ZrTeF2 (Pmmn)

ZrTeF2 was built from ThSF2 (Pmmn) by replacing S by Te, then replacing Th by Zr.

VASP relaxed the cell in r2SCAN, with PBE PAW potentials (F, Zr_sv, Te), a 520 eV cutoff, Gaussian smearing of 0.1 eV. That geometry also served for the hybrid HSE06 (VASP). A copy was also relaxed with PBEsol (VASP) and the machine-learned potential SevenNet-0.

Computing times, on virtual CPUs of a shared Intel Xeon server
Method | k-points | One run
r2SCAN (VASP) | 8×6×6 | 3.3 min on 4 CPUs
PBEsol (VASP) | 8×6×6 | 1.9 min on 2 CPUs
B1WC (VASP) | 5×4×3 | 5.1 min on 16 CPUs
HSE06 (VASP) | 5×4×3 | 6.9 min on 16 CPUs
HSE06+BSE (VASP) | 8×6×5 | 17 min on 16 CPUs
SevenNet-0 | n/a | under 1 s on 1 CPU
One run is the wall time to compute the 8-atom cell from scratch, at fixed geometry with those k-points, plus any analysis of its bands, orbitals and charges, which differs between methods. The time of a method with +BSE in its name includes its semilocal bands and screening, but not the run whose gap it borrows.

A machine-learned potential finds that this structure, once disturbed, distorts and gains at least 62 meV per atom. Spin-orbit coupling is left out of the properties listed below, though the crystal holds Te. Optical values are for the mean permittivity over polarisations, from direct transitions, broadened by 0.1 eV or more, and lack excitons, local fields and phonons. They have a k-mesh of their own (12×10×10), which can leave them a few per cent off. For HSE06 they come from the transitions of r2SCAN, all moved by the difference between the direct gaps, which can jump by a few tenths of an eV where that gap changes its k-point or its bands. The onset of absorption is not the band gap. In tests on known crystals, it was typically 23% too low in PBEsol and 8% too low in r2SCAN, but 9% too high with the hybrid HSE06. In tests on transparent crystals, the index at 589 nm was typically 11% too high in PBEsol and 6% too high in r2SCAN, and 3 or 4% off with the hybrid HSE06.

Property | r2SCAN | HSE06 | PBEsol | SevenNet-0
Band gap (eV) | 0.61 | 0.98 | 0.20 | n/a
Formation energy (eV/atom) | −2.724 | n/a | −2.496 | −2.257
Volume per atom (Å³) | 15.69 | n/a | 15.32 | 16.35
Onset of strong absorption (10 per μm), in eV | 1.99 | 2.31 | 1.71 | n/a
Reflectance at 589 nm (%) | 38.9 | 34.2 | 42.1 | n/a
Refractive index at 589 nm | 4.18 | 3.80 | 4.24 | n/a

In r2SCAN the gap is indirect; the valence edge is mainly Zr d and Te p; the conduction edge is mainly Zr d.

At 0 K, SevenNet-0 finds it unstable, with imaginary vibration at the zone centre (down to 53i cm⁻¹).

The crystal is orthorhombic (Pmmn). Its primitive cell in extended XYZ format, in Å:
8
Lattice="3.85 0 0 0 5.297 0 0 0 6.1541" pbc="T T T"
F 0 1.456 5.504
F 1.925 1.193 0.65
F 0 3.841 5.504
F 1.925 4.104 0.65
Te 0 2.649 2.665
Te 1.925 0 3.489
Zr 0 0 1.177
Zr 1.925 2.649 4.977